Relaxed structures: Pd2AuZn

One point defect at a time was put into Pd2AuZn: Pd-on-Zn antisite; Au-on-Zn antisite. The perfect cell has 32 atoms. Its lattice was held, and the atoms relaxed.

A neutral Pd-on-Zn antisite in Pd2AuZn (P4/mmm), 32-atom cell, relaxed in r2SCAN:
{"group": "I4/mmm", "cell": {"a": 8.338, "c": 13.861}, "sites": [["Au", "4d", 0, 0.5, 0.25], ["Au", "4e", 0, 0, 0.2491], ["Au", "8f", 0.25, 0.25, 0.25], ["Pd", "2a", 0, 0, 0], ["Pd", "16n", 0, 0.2481, 0.3906], ["Pd", "16n", 0, 0.2573, 0.115], ["Zn", "2b", 0, 0, 0.5], ["Zn", "4c", 0, 0.5, 0], ["Zn", "8h", 0.2438, 0.2438, 0]]}

A neutral Pd-on-Zn antisite in Pd2AuZn (P4/mmm), 32-atom cell, relaxed in PBEsol:
{"group": "I4/mmm", "cell": {"a": 8.249, "c": 13.83}, "sites": [["Au", "4d", 0, 0.5, 0.25], ["Au", "4e", 0, 0, 0.2495], ["Au", "8f", 0.25, 0.25, 0.25], ["Pd", "2a", 0, 0, 0], ["Pd", "16n", 0, 0.2484, 0.3894], ["Pd", "16n", 0, 0.2561, 0.1158], ["Zn", "2b", 0, 0, 0.5], ["Zn", "4c", 0, 0.5, 0], ["Zn", "8h", 0.2442, 0.2442, 0]]}

A neutral Au-on-Zn antisite in Pd2AuZn (P4/mmm), 32-atom cell, relaxed in r2SCAN:
{"group": "I4/mmm", "cell": {"a": 8.338, "c": 13.861}, "sites": [["Au", "2a", 0, 0, 0], ["Au", "4d", 0, 0.5, 0.25], ["Au", "4e", 0, 0, 0.2495], ["Au", "8f", 0.25, 0.25, 0.25], ["Pd", "16n", 0, 0.2481, 0.3901], ["Pd", "16n", 0, 0.2588, 0.1153], ["Zn", "2b", 0, 0, 0.5], ["Zn", "4c", 0, 0.5, 0], ["Zn", "8h", 0.2466, 0.2466, 0]]}

A neutral Au-on-Zn antisite in Pd2AuZn (P4/mmm), 32-atom cell, relaxed in PBEsol:
{"group": "I4/mmm", "cell": {"a": 8.249, "c": 13.83}, "sites": [["Au", "2a", 0, 0, 0], ["Au", "4d", 0, 0.5, 0.25], ["Au", "4e", 0, 0, 0.2497], ["Au", "8f", 0.25, 0.25, 0.25], ["Pd", "16n", 0, 0.2484, 0.389], ["Pd", "16n", 0, 0.2579, 0.1162], ["Zn", "2b", 0, 0, 0.5], ["Zn", "4c", 0, 0.5, 0], ["Zn", "8h", 0.2467, 0.2467, 0]]}
